Relaxed structures: ZrMn2Zn3

Biaxial strain was applied to ZrMn2Zn3 in the (001) plane. Positive strain is tensile. Indices refer to the conventional cell of the ordered crystal (P4/mmm). The atoms and the rest of the lattice relaxed, so that the only stress is the imposed one.

ZrMn2Zn3 (P4/mmm), spin-polarized, relaxed in r2SCAN (VASP):
{"group": "P4/mmm", "cell": {"a": 3.119, "c": 9.64}, "sites": [["Mn", "2g", 0, 0, 0.3479], ["Zn", "1d", 0.5, 0.5, 0.5], ["Zn", "2h", 0.5, 0.5, 0.1951], ["Zr", "1a", 0, 0, 0]]}

ZrMn2Zn3 (P4/mmm), spin-polarized, relaxed in N12 (VASP):
{"group": "P4/mmm", "cell": {"a": 3.05, "c": 9.474}, "sites": [["Mn", "2g", 0, 0, 0.3517], ["Zn", "1d", 0.5, 0.5, 0.5], ["Zn", "2h", 0.5, 0.5, 0.2019], ["Zr", "1a", 0, 0, 0]]}

ZrMn2Zn3 (P4/mmm), -1% biaxial strain in the (001) plane, spin-polarized, relaxed in r2SCAN (VASP):
{"group": "P4/mmm", "cell": {"a": 3.088, "c": 9.772}, "sites": [["Mn", "2g", 0, 0, 0.3479], ["Zn", "1d", 0.5, 0.5, 0.5], ["Zn", "2h", 0.5, 0.5, 0.1947], ["Zr", "1a", 0, 0, 0]]}

ZrMn2Zn3 (P4/mmm), -1% biaxial strain in the (001) plane, spin-polarized, relaxed in PBEsol (VASP):
{"group": "P4/mmm", "cell": {"a": 3.018, "c": 9.606}, "sites": [["Mn", "2g", 0, 0, 0.3518], ["Zn", "1d", 0.5, 0.5, 0.5], ["Zn", "2h", 0.5, 0.5, 0.1995], ["Zr", "1a", 0, 0, 0]]}

ZrMn2Zn3 (P4/mmm), -1% biaxial strain in the (001) plane, spin-polarized, relaxed in N12 (VASP):
{"group": "P4/mmm", "cell": {"a": 3.026, "c": 9.593}, "sites": [["Mn", "2g", 0, 0, 0.3516], ["Zn", "1d", 0.5, 0.5, 0.5], ["Zn", "2h", 0.5, 0.5, 0.2013], ["Zr", "1a", 0, 0, 0]]}

ZrMn2Zn3 (P4/mmm), -2% biaxial strain in the (001) plane, spin-polarized, relaxed in r2SCAN (VASP):
{"group": "P4/mmm", "cell": {"a": 3.056, "c": 9.923}, "sites": [["Mn", "2g", 0, 0, 0.348], ["Zn", "1d", 0.5, 0.5, 0.5], ["Zn", "2h", 0.5, 0.5, 0.1938], ["Zr", "1a", 0, 0, 0]]}

ZrMn2Zn3 (P4/mmm), -2% biaxial strain in the (001) plane, spin-polarized, relaxed in PBEsol (VASP):
{"group": "P4/mmm", "cell": {"a": 2.988, "c": 9.759}, "sites": [["Mn", "2g", 0, 0, 0.3515], ["Zn", "1d", 0.5, 0.5, 0.5], ["Zn", "2h", 0.5, 0.5, 0.1988], ["Zr", "1a", 0, 0, 0]]}

ZrMn2Zn3 (P4/mmm), -2% biaxial strain in the (001) plane, spin-polarized, relaxed in N12 (VASP):
{"group": "P4/mmm", "cell": {"a": 2.995, "c": 9.737}, "sites": [["Mn", "2g", 0, 0, 0.3517], ["Zn", "1d", 0.5, 0.5, 0.5], ["Zn", "2h", 0.5, 0.5, 0.2009], ["Zr", "1a", 0, 0, 0]]}

ZrMn2Zn3 (P4/mmm), -3% biaxial strain in the (001) plane, spin-polarized, relaxed in r2SCAN (VASP) (doubtful):
{"group": "P4/mmm", "cell": {"a": 3.025, "c": 10.075}, "sites": [["Mn", "2g", 0, 0, 0.3482], ["Zn", "1d", 0.5, 0.5, 0.5], ["Zn", "2h", 0.5, 0.5, 0.1934], ["Zr", "1a", 0, 0, 0]]}

ZrMn2Zn3 (P4/mmm), -3% biaxial strain in the (001) plane, spin-polarized, relaxed in PBEsol (VASP):
{"group": "P4/mmm", "cell": {"a": 2.957, "c": 9.918}, "sites": [["Mn", "2g", 0, 0, 0.3512], ["Zn", "1d", 0.5, 0.5, 0.5], ["Zn", "2h", 0.5, 0.5, 0.1982], ["Zr", "1a", 0, 0, 0]]}

ZrMn2Zn3 (P4/mmm), -3% biaxial strain in the (001) plane, spin-polarized, relaxed in N12 (VASP):
{"group": "P4/mmm", "cell": {"a": 2.964, "c": 9.882}, "sites": [["Mn", "2g", 0, 0, 0.3518], ["Zn", "1d", 0.5, 0.5, 0.5], ["Zn", "2h", 0.5, 0.5, 0.2006], ["Zr", "1a", 0, 0, 0]]}

ZrMn2Zn3 (P4/mmm), -3% biaxial strain in the (001) plane, other dimensions held, spin-polarized, relaxed in r2SCAN (VASP):
{"group": "P4/mmm", "cell": {"a": 3.025, "c": 9.64}, "sites": [["Mn", "2g", 0, 0, 0.3483], ["Zn", "1d", 0.5, 0.5, 0.5], ["Zn", "2h", 0.5, 0.5, 0.1953], ["Zr", "1a", 0, 0, 0]]}

ZrMn2Zn3 (P4/mmm), -3% biaxial strain in the (001) plane, other dimensions held, spin-polarized, relaxed in PBEsol (VASP):
{"group": "P4/mmm", "cell": {"a": 2.957, "c": 9.464}, "sites": [["Mn", "2g", 0, 0, 0.3517], ["Zn", "1d", 0.5, 0.5, 0.5], ["Zn", "2h", 0.5, 0.5, 0.2], ["Zr", "1a", 0, 0, 0]]}

ZrMn2Zn3 (P4/mmm), -3% biaxial strain in the (001) plane, other dimensions held, spin-polarized, relaxed in N12 (VASP):
{"group": "P4/mmm", "cell": {"a": 2.964, "c": 9.441}, "sites": [["Mn", "2g", 0, 0, 0.3517], ["Zn", "1d", 0.5, 0.5, 0.5], ["Zn", "2h", 0.5, 0.5, 0.2019], ["Zr", "1a", 0, 0, 0]]}
